Cubic CsRbNaAlH6 from first principles

This crystal was modelled from Rb2NaAlH6 (Fm-3m) by replacing 50% of the Rb by Cs in an ordered pattern.

Structure relaxed by r2SCAN in our DFT code. Also run on that structure: the hybrid HSE06 (our DFT code). Relaxed separately: PBEsol (VASP) and the machine-learned potential SevenNet-0.

Computing times, on virtual CPUs of a shared AMD EPYC server
Method | k-points | One run
r2SCAN (our DFT code) | 6×6×6 | 20 s on 1 CPU
PBEsol (VASP) | 6×6×6 | not given
HLE17 (VASP) | 6×6×6 | not given
LAK (VASP) | 6×6×6 | not given
r2SCANh (VASP) | 3×3×3 | not given
HSE06 (our DFT code) | 3×3×3 | 21 s on 1 CPU
HSE06+BSE (VASP) | 8×8×8 | not given
SevenNet-0 | n/a | under 1 s on 1 CPU
One run is the wall time to compute the 10-atom cell from scratch, at fixed geometry with those k-points, plus any analysis of its bands, orbitals and charges, which differs between methods. The time of a method with +BSE in its name includes its semilocal bands and screening, but not the run whose gap it borrows.

Cubic, F-43m (No. 216), with a = 8.444 Å
H 24f (0, 0, 0.289)
Na 4a (0, 0, 0)
Al 4b (0, 0, 1/2)
Cs 4d (1/4, 1/4, 3/4)
Rb 4c (1/4, 1/4, 1/4)

Na has 6 H at 2.44 Å; Al has 6 H at 1.79 Å.

Band gap (eV): r2SCAN gives 2.79, HSE06 gives 3.22, PBEsol gives 2.11
Formation energy (eV/atom): r2SCAN gives −0.328, PBEsol gives −0.277, SevenNet-0 gives −0.277
Volume per atom (Å³): r2SCAN gives 15.05, PBEsol gives 14.57, SevenNet-0 gives 15.63
Mean static permittivity: r2SCAN gives 8.3, PBEsol gives 8.7
Bulk modulus (GPa): PBEsol gives 27, SevenNet-0 gives 23
Harmonic-mean electron mass (m_e): r2SCAN gives 0.395, PBEsol gives 0.380
Harmonic-mean hole mass (m_e): r2SCAN gives 1.17, PBEsol gives 0.99
Long-wavelength refractive index: r2SCAN gives 1.81, PBEsol gives 1.93
Shear modulus (GPa): PBEsol gives 20, SevenNet-0 gives 11
Debye temperature from elasticity (K): PBEsol gives 343, SevenNet-0 gives 255

In r2SCAN the gap is indirect; the valence edge is mainly H s; the conduction edge is mainly Al s and Na s. HLE17 in the program VASP disagrees on the harmonic-mean hole mass, giving 1.58 m_e. Excitons were added by the Bethe-Salpeter equation (HSE06+BSE, in VASP), on r2SCAN bands moved rigidly to the gap of HSE06. In tests, such excitons' binding energies lay 10 to 90% above those of published calculations. The ions are held still. In a polar crystal their screening weakens the real binding, at times severalfold if it is well under 1 eV. The equation's k-mesh and limited bands can put its refractive index 5% off, or 10% near the absorption edge. HSE06's gap is often 1 to 3 eV too narrow in a wide-gap crystal, and about 1 eV in a thin film, which puts the excitons too low by as much, and an index up to 15% too high. In HSE06+BSE, the lowest direct exciton's binding energy is 0.57 eV and the mean refractive index at 589 nm is 2.03. The binding energy counts from the smallest direct gap, and that exciton is dark or weak. The cohesive energies that follow leave out zero-point motion and spin-orbit coupling. Auxiliary-field quantum Monte Carlo (AFQMC, in our DFT code with VASP) gives a cohesive energy of 2.39 ± 0.05 eV/atom at the r2SCAN geometry, while PBEsol gives 2.32, r2SCAN gives 2.33, Hartree-Fock gives 1.64 and the RPA on Hartree-Fock's orbitals gives 2.21.

At 0 K, r2SCAN finds no imaginary vibration at the zone centre. Its r2SCAN energy of mixing from Rb2NaAlH6 and Cs2NaAlH6 in the Fm-3m structure is +4 meV/atom.